Relaxed structures: NbRu3

In NbRu3, one Nb atom in 8 was replaced by Pd, Re or Ir. All runs used one cell of 32 atoms, in which the atoms and the lattice relaxed.

Pd substituting for Nb in NbRu3 (Pm-3m), 1 in 8, relaxed in r2SCAN:
{"group": "Pm-3m", "cell": {"a": 7.73}, "sites": [["Nb", "1b", 0.5, 0.5, 0.5], ["Nb", "3c", 0, 0.5, 0.5], ["Nb", "3d", 0, 0, 0.5], ["Pd", "1a", 0, 0, 0], ["Ru", "12i", 0, 0.2467, 0.2467], ["Ru", "12j", 0.25, 0.25, 0.5]]}

Pd substituting for Nb in NbRu3 (Pm-3m), 1 in 8, relaxed in PBEsol:
{"group": "Pm-3m", "cell": {"a": 7.69}, "sites": [["Nb", "1b", 0.5, 0.5, 0.5], ["Nb", "3c", 0, 0.5, 0.5], ["Nb", "3d", 0, 0, 0.5], ["Pd", "1a", 0, 0, 0], ["Ru", "12i", 0, 0.247, 0.247], ["Ru", "12j", 0.2499, 0.2499, 0.5]]}

Pd substituting for Nb in NbRu3 (Pm-3m), 1 in 8, relaxed in r2SCAN+rVV10:
{"group": "Pm-3m", "cell": {"a": 7.71}, "sites": [["Nb", "1b", 0.5, 0.5, 0.5], ["Nb", "3c", 0, 0.5, 0.5], ["Nb", "3d", 0, 0, 0.5], ["Pd", "1a", 0, 0, 0], ["Ru", "12i", 0, 0.2467, 0.2467], ["Ru", "12j", 0.25, 0.25, 0.5]]}

Pd substituting for Nb in NbRu3 (Pm-3m), 1 in 8, relaxed in HSE06:
{"group": "Pm-3m", "cell": {"a": 7.683}, "sites": [["Nb", "1b", 0.5, 0.5, 0.5], ["Nb", "3c", 0, 0.5, 0.5], ["Nb", "3d", 0, 0, 0.5], ["Pd", "1a", 0, 0, 0], ["Ru", "12i", 0, 0.2459, 0.2459], ["Ru", "12j", 0.2499, 0.2499, 0.5]]}

Re substituting for Nb in NbRu3 (Pm-3m), 1 in 8, relaxed in r2SCAN:
{"group": "Pm-3m", "cell": {"a": 7.728}, "sites": [["Nb", "1b", 0.5, 0.5, 0.5], ["Nb", "3c", 0, 0.5, 0.5], ["Nb", "3d", 0, 0, 0.5], ["Re", "1a", 0, 0, 0], ["Ru", "12i", 0, 0.2452, 0.2452], ["Ru", "12j", 0.2499, 0.2499, 0.5]]}

Re substituting for Nb in NbRu3 (Pm-3m), 1 in 8, relaxed in PBEsol:
{"group": "Pm-3m", "cell": {"a": 7.689}, "sites": [["Nb", "1b", 0.5, 0.5, 0.5], ["Nb", "3c", 0, 0.5, 0.5], ["Nb", "3d", 0, 0, 0.5], ["Re", "1a", 0, 0, 0], ["Ru", "12i", 0, 0.2456, 0.2456], ["Ru", "12j", 0.2499, 0.2499, 0.5]]}

Re substituting for Nb in NbRu3 (Pm-3m), 1 in 8, relaxed in r2SCAN+rVV10:
{"group": "Pm-3m", "cell": {"a": 7.709}, "sites": [["Nb", "1b", 0.5, 0.5, 0.5], ["Nb", "3c", 0, 0.5, 0.5], ["Nb", "3d", 0, 0, 0.5], ["Re", "1a", 0, 0, 0], ["Ru", "12i", 0, 0.2455, 0.2455], ["Ru", "12j", 0.2498, 0.2498, 0.5]]}

Re substituting for Nb in NbRu3 (Pm-3m), 1 in 8, relaxed in HSE06:
{"group": "Pm-3m", "cell": {"a": 7.681}, "sites": [["Nb", "1b", 0.5, 0.5, 0.5], ["Nb", "3c", 0, 0.5, 0.5], ["Nb", "3d", 0, 0, 0.5], ["Re", "1a", 0, 0, 0], ["Ru", "12i", 0, 0.245, 0.245], ["Ru", "12j", 0.2497, 0.2497, 0.5]]}

Ir substituting for Nb in NbRu3 (Pm-3m), 1 in 8, relaxed in r2SCAN:
{"group": "Pm-3m", "cell": {"a": 7.728}, "sites": [["Ir", "1a", 0, 0, 0], ["Nb", "1b", 0.5, 0.5, 0.5], ["Nb", "3c", 0, 0.5, 0.5], ["Nb", "3d", 0, 0, 0.5], ["Ru", "12i", 0, 0.245, 0.245], ["Ru", "12j", 0.2496, 0.2496, 0.5]]}

Ir substituting for Nb in NbRu3 (Pm-3m), 1 in 8, relaxed in PBEsol:
{"group": "Pm-3m", "cell": {"a": 7.688}, "sites": [["Ir", "1a", 0, 0, 0], ["Nb", "1b", 0.5, 0.5, 0.5], ["Nb", "3c", 0, 0.5, 0.5], ["Nb", "3d", 0, 0, 0.5], ["Ru", "12i", 0, 0.2454, 0.2454], ["Ru", "12j", 0.2496, 0.2496, 0.5]]}

Ir substituting for Nb in NbRu3 (Pm-3m), 1 in 8, relaxed in r2SCAN+rVV10:
{"group": "Pm-3m", "cell": {"a": 7.708}, "sites": [["Ir", "1a", 0, 0, 0], ["Nb", "1b", 0.5, 0.5, 0.5], ["Nb", "3c", 0, 0.5, 0.5], ["Nb", "3d", 0, 0, 0.5], ["Ru", "12i", 0, 0.2451, 0.2451], ["Ru", "12j", 0.2496, 0.2496, 0.5]]}

Ir substituting for Nb in NbRu3 (Pm-3m), 1 in 8, relaxed in HSE06:
{"group": "Pm-3m", "cell": {"a": 7.681}, "sites": [["Ir", "1a", 0, 0, 0], ["Nb", "1b", 0.5, 0.5, 0.5], ["Nb", "3c", 0, 0.5, 0.5], ["Nb", "3d", 0, 0, 0.5], ["Ru", "12i", 0, 0.2445, 0.2445], ["Ru", "12j", 0.2489, 0.2489, 0.5]]}
